Computed properties of Ru4Cu3Al7 (P4/mmm)

The starting structure is that of RuAl (Pm-3m), with 3/7 of the Ru replaced by Cu in one ordered arrangement.

How was it computed?
r2SCAN: meta-GGA DFT (our DFT code), gave the structure
PBEsol: plane-wave DFT (our DFT code), relaxed for itself
PET-OMat-S: machine-learned potential, relaxed for itself
HSE06: hybrid DFT (our DFT code), relaxed for itself

Computing times, on virtual CPUs of a shared AMD EPYC server
Method | k-points | One run
r2SCAN (our DFT code) | 11×11×2 | 71 s on 1 CPU
r2SCAN (VASP) | 11×11×2 | not given
PBEsol (our DFT code) | 11×11×2 | 37 s on 1 CPU
OFR2 (VASP) | 11×11×2 | not given
r2SCAN (our DFT code, second run) | 11×11×2 | 43 s on 1 CPU
HSE06 (our DFT code) | 10×10×2 | 40 s on 8 CPUs
HSE12s (our DFT code) | 10×10×2 | 40 s on 8 CPUs
PET-OMat-S | n/a | under 1 s on 1 CPU
One run is the wall time to compute the 14-atom cell from scratch, at fixed geometry with those k-points, plus any analysis of its bands, orbitals and charges, which differs between methods.

HSE06 tends to make a metal's bands too wide and its moments too large, so a GGA is often nearer to measurement. The density of states is a broadened average over interpolated bands, and can be 20% or more from the value at the Fermi level itself.

Where are the atoms?
{"space_group": "P4/mmm (No. 123)", "abc_angstrom": [3.045, 3.045, 19.869], "angles": [90, 90, 90], "sites": [["Al", "1a", 0, 0, 0], ["Al", "2g", 0, 0, 0.1401], ["Al", "2g", 0, 0, 0.2888], ["Al", "2g", 0, 0, 0.4266], ["Cu", "2h", 0.5, 0.5, 0.2158], ["Cu", "1d", 0.5, 0.5, 0.5], ["Ru", "2h", 0.5, 0.5, 0.0756], ["Ru", "2h", 0.5, 0.5, 0.3579]]}

What does the calculation predict?
Property | Method and value
Formation energy (eV/atom) | r2SCAN gives −0.598, PBEsol gives −0.533, PET-OMat-S gives −0.540, HSE06 gives −0.686
Bulk modulus (GPa) | PBEsol gives 176, PET-OMat-S gives 157, HSE06 gives 173
Density of states within 0.4 eV of E_F (states/eV per atom) | r2SCAN gives 0.32, PBEsol gives 0.36, HSE06 gives 0.22
Shear modulus (GPa) | PBEsol gives 95, PET-OMat-S gives 89, HSE06 gives 104

What is known of its stability?
At 0 K, PBEsol finds no imaginary vibration at the zone centre.